Hexagonal BaAlGaO3F2 from first principles

This crystal was built from BaAlBO3F2 (P-62c) by replacing B by Ga.

How was it computed?
We optimised the atoms and lattice with plane-wave PBEsol in VASP, keeping the symmetry. For comparison we relaxed it with the machine-learned potential SevenNet-l3i5.

Computing times, on virtual CPUs of a shared server
Method | k-points | One run
PBEsol (VASP) | 6×6×3 | 5.8 min on 1 CPU
SevenNet-l3i5 | n/a | 2.3 s on 1 CPU
One run is the wall time to compute the 16-atom cell from scratch, at fixed geometry with those k-points, plus any analysis of its bands, orbitals and charges, which differs between methods.

The cell's proportions changed by 26% as it relaxed. A machine-learned potential finds that this structure, once disturbed, distorts and gains at least 10 meV per atom.

Where are the atoms?
Hexagonal, P-62c (No. 190), with a = 5.407 Å, c = 8.206 Å
Ga 2c (1/3, 2/3, 1/4)
O 6h (0.6658, 0.0043, 1/4)
F 4f (2/3, 1/3, 0.014)
Al 2d (2/3, 1/3, 1/4)
Ba 2a (0, 0, 0)

Ba has 6 O at 2.74 Å; Al has 2 F at 1.93 and 3 O at 1.78 Å; Ga has 2 F at 2.17 and 3 O at 1.81 Å.

What does the calculation predict?
Property | PBEsol | SevenNet-l3i5
Band gap (eV) | 4.05 | n/a
Formation energy (eV/atom) | −2.956 | −2.898
Volume per atom (Å³) | 12.99 | 13.64
Bulk modulus (GPa) | n/a | 87
Harmonic-mean electron mass (m_e) | 0.401 | n/a
Harmonic-mean hole mass (m_e) | 1.88 | n/a

In PBEsol the gap is direct; the valence edge is mainly O p.

What is known of its stability?
At 0 K, SevenNet-l3i5 finds it unstable, with imaginary vibration at the zone centre (down to 37i cm⁻¹).